Ta3Te2 (Aem2)

Ta3Te2 was built from Ta3S2 (Aem2) by replacing S by Te.

PBE: plane-wave DFT, gave the structure
MACE-MPA-0: machine-learned potential, relaxed for itself

Computing times, on virtual CPUs of a shared Intel Xeon (Granite Rapids) server
Method | k-points | One run
PBE | 4×6×6 | 4.4 min on 8 CPUs
MACE-MPA-0 | n/a | under 1 s on 1 CPU
One run is the wall time to compute the 20-atom cell from scratch, at fixed geometry with those k-points, plus any analysis of its bands, orbitals and charges, which differs between methods.

An atom moved by 1.0 Å as the cell relaxed, so its bonds may not be those that it was built with. The cell's proportions changed by 30% as it relaxed.

Property | PBE | MACE-MPA-0
Formation energy (eV/atom) | −0.183 | −0.197
Volume per atom (Å³) | 26.97 | 26.85

It has no band gap in PBE.

At 0 K, MACE-MPA-0 finds a vibration that is very soft or unstable.

{"space_group": "Aem2 (No. 39)", "abc_angstrom": [7.845, 23.465, 5.86], "angles": [90, 90, 90], "sites": [["Te", "8d", 0.1537, 0.0733, 0.357], ["Te", "8d", 0.5813, 0.1344, 0.3733], ["Ta", "4c", 0.6586, 0.25, 0.4805], ["Ta", "4c", 0.0032, 0.25, 0.2505], ["Ta", "8d", 0.266, 0.19, 0.4981], ["Ta", "8d", 0.0895, 0.15, 0.001]]}